La2HgSnO6 (P4/mmm)

This crystal was built from La2ZnSiO6 (P4/mmm; itself made from LaAlO3 by substitution) by replacing Si by Sn, then replacing Zn by Hg.

Method
VASP relaxed the cell in PBEsol, with PBE PAW potentials (O, Sn_d, La, Hg), a 520 eV cutoff, Gaussian smearing of 0.1 eV. That geometry also served for PBE (Quantum ESPRESSO). A copy was also relaxed with the machine-learned potential MACE-MPA-0.

Computing times, on virtual CPUs of a shared server
Method | k-points | One run
PBEsol (VASP) | 8×8×4 | not given
PBE (Quantum ESPRESSO) | 8×8×4 | 9.8 min on 4 CPUs
MACE-MPA-0 | n/a | under 1 s on 1 CPU
One run is the wall time to compute the 10-atom cell from scratch, at fixed geometry with those k-points, plus any analysis of its bands, orbitals and charges, which differs between methods.

A machine-learned potential finds that this structure, once disturbed, distorts and gains at least 388 meV per atom. The density of states is a broadened average over interpolated bands, and can be 20% or more from the value at the Fermi level itself.

Structure
The crystal is tetragonal (P4/mmm). Its primitive cell in extended XYZ format, in Å:
10
Lattice="4.1418 0 0 0 4.1418 0 0 0 8.5317" pbc="T T T"
O 2.071 0 0
O 0 2.071 0
O 0 0 1.972
O 2.071 0 4.266
O 0 2.071 4.266
O 0 0 6.56
Sn 0 0 0
Hg 0 0 4.266
La 2.071 2.071 2.294
La 2.071 2.071 6.238

Properties
Method | Formation energy (eV/atom) | Volume per atom (Å³) | Density of states at E_F (states/eV per atom)
PBEsol | −1.908 | 14.64 | 0.26
MACE-MPA-0 | −1.987 | 14.93 | n/a
PBE | n/a | n/a | 0.38

It has no band gap in PBEsol, and the states at the Fermi level are mainly La f. With 10×10×5 k-points in place of 8×8×4, PBEsol gives a density of states at E_F of 0.32 states/eV per atom.

Stability
At 0 K, MACE-MPA-0 finds it unstable, with imaginary vibration at the zone centre (down to 216i cm⁻¹).